Computed properties of Rh2IrSb (I4/mmm)

This crystal was built from Rh2CoSb (I4/mmm) by replacing Co by Ir.

How was it computed?
The geometry is from r2SCAN (our DFT code, 500 eV cutoff) under symmetry constraints. Single-point runs followed with PBEsol+SOC (VASP). Values from the hybrid HSE06 (our DFT code) and PBEsol (our DFT code) follow a separate relaxation.

Computing times, on virtual CPUs of a shared AMD EPYC server
Method | k-points | One run
r2SCAN (our DFT code) | 12×12×12 | 44 s on 1 CPU
r2SCAN (VASP) | 12×12×12 | not given
PBEsol (our DFT code) | 12×12×12 | 30 s on 1 CPU
PBEsol+SOC (VASP) | 12×12×12 | not given
TASK (VASP) | 12×12×12 | not given
r2SCAN (our DFT code, second run) | 12×12×12 | 24 s on 1 CPU
HSE06 (our DFT code) | 10×10×10 | 36 s on 6 CPUs
HISS (our DFT code) | 10×10×10 | 36 s on 6 CPUs
RPA@PBEsol (VASP) | n/a | not given
PBEsol+DMFT (w2dynamics) | 16×16×16 | not given
One run is the wall time to compute the 4-atom cell from scratch, at fixed geometry with those k-points, plus any analysis of its bands, orbitals and charges, which differs between methods. The RPA's time for a cell covers about twenty starts of its program, on the primitive cell and several k-meshes, which count as one run. DMFT's k-points and times are for primitive cells, which can have fewer atoms, and one run covers its bands and all the iterations of its loop.

The Fermi velocity is from interpolated bands, which at times puts it 10 to 20% too low. HSE06 tends to make a metal's bands too wide and its moments too large, so a GGA is often nearer to measurement. The density of states is a broadened average over interpolated bands, and can be 20% or more from the value at the Fermi level itself. A review of the runs doubts the highest phonon at Γ from HSE06 (our DFT code) and HISS (our DFT code), as the k-mesh, or the interpolation on it, may be too coarse.

Where are the atoms?
data_Rh2IrSb
_symmetry_space_group_name_H-M 'I4/mmm'
_symmetry_Int_Tables_number 139
_cell_length_a 3.985
_cell_length_b 3.985
_cell_length_c 7.701
_cell_angle_alpha 90
_cell_angle_beta 90
_cell_angle_gamma 90
loop_
_atom_site_label
_atom_site_fract_x
_atom_site_fract_y
_atom_site_fract_z
Ir1 0 0 0
Rh1 0 0.5 0.25
Sb1 0 0 0.5

What does the calculation predict?
Property | r2SCAN | HSE06 | PBEsol | PBEsol+SOC
Formation energy (eV/atom) | −0.034 | −0.175 | −0.031 | n/a
Volume per atom (Å³) | 15.29 | 15.04 | 15.08 | n/a
Bulk modulus (GPa) | n/a | n/a | 250 | n/a
Density of states at E_F (states/eV per atom) | 1.33 | 0.98 | 1.33 | 1.21
Shear modulus (GPa) | n/a | n/a | 60 | n/a
Highest phonon at Γ (cm⁻¹) | 199 | n/a | 206 | n/a
Mean Fermi velocity (10⁵ m/s) | 2.5 | 3.2 | 2.5 | n/a

It has no band gap in r2SCAN, and the states at the Fermi level are mainly Rh d and Ir d. It has none in HSE06 or HISS either. Dynamical mean-field theory (PBEsol+DMFT in w2dynamics; U = 4.5 eV and J = 0.67 eV on Rh d; a static U of 2 eV on Sb p) describes the paramagnet at 600 K. Such results depend on U and J, and some true Mott insulators stay metals. The paramagnet is a Fermi liquid. It has a mass enhancement of 1.1 and no large unscreened d moment.

What is known of its stability?
At 0 K, r2SCAN finds no imaginary vibration at the zone centre, though HSE06 finds it unstable, with imaginary vibration at the zone centre (down to 141i cm⁻¹). The RPA's numerical error is about 5 meV per atom in a crystal with a clear gap and 15 in one without (40 in a magnetic metal), or at times three times that, so it doesn't resolve smaller differences. In RPA@PBEsol (VASP), at the r2SCAN geometry and so with some strain energy, this crystal's formation energy from the elements is −0.079 eV/atom.